Crystal record: MgZn5Se6 (R3)

This crystal was built from MgZn5O6 (R3; itself made from ZnO by substitution) by replacing O by Se.

How was it computed?
The geometry is from PBEsol (VASP, 520 eV cutoff) under symmetry constraints. Single-point runs followed with the hybrid HSE06@PBE (GPAW). Values from the machine-learned potential MACE-MPA-0 follow a separate relaxation.

Computing times, on virtual CPUs of a shared server
Method | k-points | One run
PBEsol (VASP) | 5×5×5 | not given
HSE06@PBE (GPAW) | 3×3×3 | 5.4 min on 6 CPUs
MACE-MPA-0 | n/a | under 1 s on 1 CPU
One run is the wall time to compute the 12-atom cell from scratch, at fixed geometry with those k-points, plus any analysis of its bands, orbitals and charges, which differs between methods.

Where are the atoms?
The crystal is trigonal (R3). Its primitive cell in POSCAR format:
MgZn5Se6
1.0
3.4818 -2.0102 -6.5874
-3.4818 -2.0102 -6.5874
0 4.0205 -6.5874
Se Mg Zn
6 1 5
Direct
0.6242 0.6242 0.6242
0.1226 0.7797 0.4719
0.2956 0.2956 0.2956
0.7797 0.4719 0.1226
0.961 0.961 0.961
0.4719 0.1226 0.7797
0.1664 0.1664 0.1664
0.4999 0.4999 0.4999
0.9985 0.6663 0.3382
0.6663 0.3382 0.9985
0.8364 0.8364 0.8364
0.3382 0.9985 0.6663

What does the calculation predict?
Property | Method and value
Band gap (eV) | PBEsol gives 1.42, HSE06@PBE gives 2.53
Formation energy (eV/atom) | PBEsol gives −0.747, MACE-MPA-0 gives −0.807
Volume per atom (Å³) | PBEsol gives 23.05, MACE-MPA-0 gives 24.34
Bulk modulus (GPa) | MACE-MPA-0 gives 54
Harmonic-mean electron mass (m_e) | PBEsol gives 0.109
Harmonic-mean hole mass (m_e) | PBEsol gives 0.30

In PBEsol the gap is direct; the valence edge is mainly Se p; the conduction edge is mainly Zn s and Se s.

What is known of its stability?
At 0 K, MACE-MPA-0 finds no imaginary vibration at the zone centre.